Relaxed structures: MgLa2HfO6

In MgLa2HfO6, every La atom was replaced by Sc, Y or Lu. Each began in the structure of MgLa2HfO6, and the atoms and the lattice relaxed within its symmetry.

MgSc2HfO6 (R-3), relaxed in LDA (GPAW):
{"group": "R-3", "cell": {"a": 5.327, "c": 14.156}, "sites": [["Hf", "3b", 0, 0, 0.5], ["Mg", "3a", 0, 0, 0], ["O", "18f", 0.02, 0.3107, 0.0939], ["Sc", "6c", 0, 0, 0.2003]]}

MgY2HfO6 (R-3), relaxed in LDA (GPAW):
{"group": "R-3", "cell": {"a": 5.533, "c": 13.596}, "sites": [["Hf", "3b", 0, 0, 0.5], ["Mg", "3a", 0, 0, 0], ["O", "18f", 0.0159, 0.3983, 0.757], ["Y", "6c", 0, 0, 0.2211]]}

MgLu2HfO6 (R-3), relaxed in r2SCAN (VASP):
{"group": "R-3", "cell": {"a": 5.544, "c": 13.973}, "sites": [["Hf", "3b", 0, 0, 0.5], ["Lu", "6c", 0, 0, 0.2139], ["Mg", "3a", 0, 0, 0], ["O", "18f", 0.0166, 0.3944, 0.7582]]}

MgLu2HfO6 (R-3), relaxed in PBEsol (VASP):
{"group": "R-3", "cell": {"a": 5.525, "c": 14.063}, "sites": [["Hf", "3b", 0, 0, 0.5], ["Lu", "6c", 0, 0, 0.2121], ["Mg", "3a", 0, 0, 0], ["O", "18f", 0.0171, 0.3932, 0.7587]]}

MgLu2HfO6 (R-3), relaxed in LDA (GPAW):
{"group": "R-3", "cell": {"a": 5.482, "c": 13.849}, "sites": [["Hf", "3b", 0, 0, 0.5], ["Lu", "6c", 0, 0, 0.2127], ["Mg", "3a", 0, 0, 0], ["O", "18f", 0.0187, 0.3932, 0.7584]]}

MgY2HfO6 (R-3), held on the lattice of MgLa2HfO6, relaxed in r2SCAN (VASP):
{"group": "R-3", "cell": {"a": 5.718, "c": 13.751}, "sites": [["Hf", "3b", 0, 0, 0.5], ["Mg", "3a", 0, 0, 0], ["O", "18f", 0.0121, 0.616, 0.7577], ["Y", "6c", 0, 0, 0.2207]]}

MgY2HfO6 (R-3), held on the lattice of MgLa2HfO6, relaxed in PBEsol (VASP):
{"group": "R-3", "cell": {"a": 5.702, "c": 13.661}, "sites": [["Hf", "3b", 0, 0, 0.5], ["Mg", "3a", 0, 0, 0], ["O", "18f", 0.013, 0.6179, 0.758], ["Y", "6c", 0, 0, 0.2196]]}

MgY2HfO6 (R-3), held on the lattice of MgLa2HfO6, relaxed in LDA (GPAW):
{"group": "R-3", "cell": {"a": 5.665, "c": 13.516}, "sites": [["Hf", "3b", 0, 0, 0.5], ["Mg", "3a", 0, 0, 0], ["O", "18f", 0.0149, 0.6197, 0.7581], ["Y", "6c", 0, 0, 0.2193]]}

MgY2HfO6 (R-3), held on the lattice of MgLa2HfO6, relaxed in HSE06 (VASP):
{"group": "R-3", "cell": {"a": 5.714, "c": 13.744}, "sites": [["Hf", "3b", 0, 0, 0.5], ["Mg", "3a", 0, 0, 0], ["O", "18f", 0.0125, 0.6176, 0.7584], ["Y", "6c", 0, 0, 0.2184]]}
